Monoclinic Co2CuPtNi2Si6 from first principles

This crystal was derived from CoPtNiSi3 (R3m; itself made from NiSi2 by substitution) by making a 1 + 1 superlattice of Pt and Cu (11-20) planes (on the ordered crystal's own axes).

How was it computed?
We optimised the atoms and lattice with plane-wave r2SCAN in VASP, keeping the symmetry. For comparison we relaxed it with PBEsol (VASP) and the machine-learned potential PET-OMat-S.

Computing times, on virtual CPUs of a shared AMD EPYC server
Method | k-points | One run
r2SCAN (VASP) | 8×5×5 | not given
r2SCAN (GPAW) | 8×5×5 | 10 min on 8 CPUs
PBEsol (VASP) | 8×5×5 | not given
v2-sregTM (VASP) | 8×5×5 | not given
MS2 (VASP) | 8×5×5 | not given
PET-OMat-S | n/a | under 1 s on 1 CPU
One run is the wall time to compute the 12-atom cell from scratch, at fixed geometry with those k-points, plus any analysis of its bands, orbitals and charges, which differs between methods.

The properties listed below are for a state with no moment on Co or Ni. The density of states is a broadened average over interpolated bands, and can be 20% or more from the value at the Fermi level itself. The k-mesh alone can make changes of about 3% in the density of states, so its trend here is hardly resolved.

What does the calculation predict?
Method | Formation energy (eV/atom) | Volume per atom (Å³) | Bulk modulus (GPa) | Density of states within 0.4 eV of E_F (states/eV per atom)
r2SCAN | −0.263 | 13.21 | n/a | 0.44
PBEsol | −0.377 | 13.14 | n/a | 0.46
PET-OMat-S | −0.298 | 13.54 | 158 | n/a

It has no band gap in r2SCAN.

What is known of its stability?
At 0 K, PET-OMat-S finds no imaginary vibration in a supercell of 24 atoms.

Where are the atoms?
data_Co2CuPtNi2Si6
_symmetry_space_group_name_H-M 'Pm'
_symmetry_Int_Tables_number 6
_cell_length_a 6.535
_cell_length_b 3.744
_cell_length_c 6.845
_cell_angle_alpha 90
_cell_angle_beta 108.89
_cell_angle_gamma 90
loop_
_atom_site_label
_atom_site_fract_x
_atom_site_fract_y
_atom_site_fract_z
Si1 0.6245 0 0.8645
Si2 0.1173 0.5 0.8604
Si3 0.1233 0 0.3762
Si4 0.6302 0.5 0.375
Si5 0.3757 0 0.1297
Si6 0.876 0.5 0.133
Co1 0.4931 0 0.4701
Co2 0.9923 0.5 0.4799
Ni1 0.0042 0 0.0131
Ni2 0.5036 0.5 0.0155
Cu1 0.8781 0 0.6435
Pt1 0.3817 0.5 0.6392